Rb3Mn2F9 (P63/mmc)

The starting structure is that of Cs3Fe2F9 (P-62c), with Fe replaced by Mn, and Cs replaced by Rb.

Method
VASP relaxed the atoms and the lattice in PBE+U, with PBE PAW potentials (F, Mn_pv, Rb_sv), a 520 eV cutoff, Gaussian smearing of 0.05 eV, U = 3.9 eV on Mn d and 4×4×2 k-points along the computed cell's own vectors. r2SCAN was run once at that geometry, with no U, from the same starting spins. The spins are collinear and spin–orbit coupling is left out, so no moment has an orbital part. An atom's moment is the part within a sphere round it, so the atoms' moments needn't add up to the cell's. In a test, such moments on V to Ni lay typically 0.2 to 0.4 μB from measured ordered moments. In a test, a search of spin orders like the one below ended with antiparallel spins for three in four known antiferromagnets, and with parallel ones for seven in eight ferromagnets.

Computing times, on virtual CPUs of a shared Intel Xeon server
Method | k-points | Work | Runs | Total CPU time
PBE+U (VASP) | 4×4×2 | 1 cell of 28 atoms, relaxed | 5 | 4.6 h
r2SCAN (VASP) | 4×4×2 | 1 cell of 28 atoms, fixed geometry | 1 | 2.7 h
A total includes any relaxation, mostly from another method's geometry, and further runs for band edges, spin states, other properties or references, whose cells and meshes can differ.

A machine-learned potential finds that the relaxed structure, once disturbed, distorts and gains about 30 meV per atom or more. The PBE+U formation energy is against the pure elements, each relaxed by the same method but with no U on Mn. It includes the fitted corrections of Wang et al. (2021) that the Materials Project uses: −0.462 eV for each F and −1.668 eV for each Mn. In a test on known compounds, such values lay typically 0.05 eV per atom from measured enthalpies, and over 0.18 in one case of ten. It doesn't show whether the crystal is stable against other compounds.

Results
Property | Method and value
Net spin moment of the 28-atom cell | PBE+U gives 16.00 μB, r2SCAN gives 16.00 μB
Formation energy | PBE+U gives −2.876 eV/atom
Volume | PBE+U gives 17.65 Å³ per atom

In PBE+U the state given has parallel spins, and a gap at the computed k-points. Its spins started with sizes of 5 μB on Mn. The crystal was first relaxed from a start with parallel spins, and two other patterns of signs were then tried at that geometry. The first state is the one given. The nearest other had antiparallel spins that cancel, and lay within 1 meV per atom of Mn of it, above or below. So small a difference leaves the true order open. The relaxation kept the symmetry of the atoms and their starting spins. Any distortions of under 0.02 Å were then averaged out. The crystal started in the space group P-62c and ended in P63/mmc.

Structure
The crystal is hexagonal, P63/mmc (No. 194), with a = 6.136 Å, c = 15.154 Å. These and the sites are of the conventional cell, and the computed one has 28 atoms.

Element | Site | Position | Spin moment in PBE+U (μB) | Spin moment in r2SCAN (μB)
F | 6h | 0.2733, 0.1367, 1/4 | −0.03 | 0.00
F | 12k | 0.1579, 0.3159, 0.0930 | 0.00 | 0.04
Mn | 4e | 0, 0, 0.1527 | 3.95 | 3.77
Rb | 2c | 1/3, 2/3, 1/4 | 0.00 | 0.00
Rb | 4f | 2/3, 1/3, 0.0580 | 0.00 | 0.00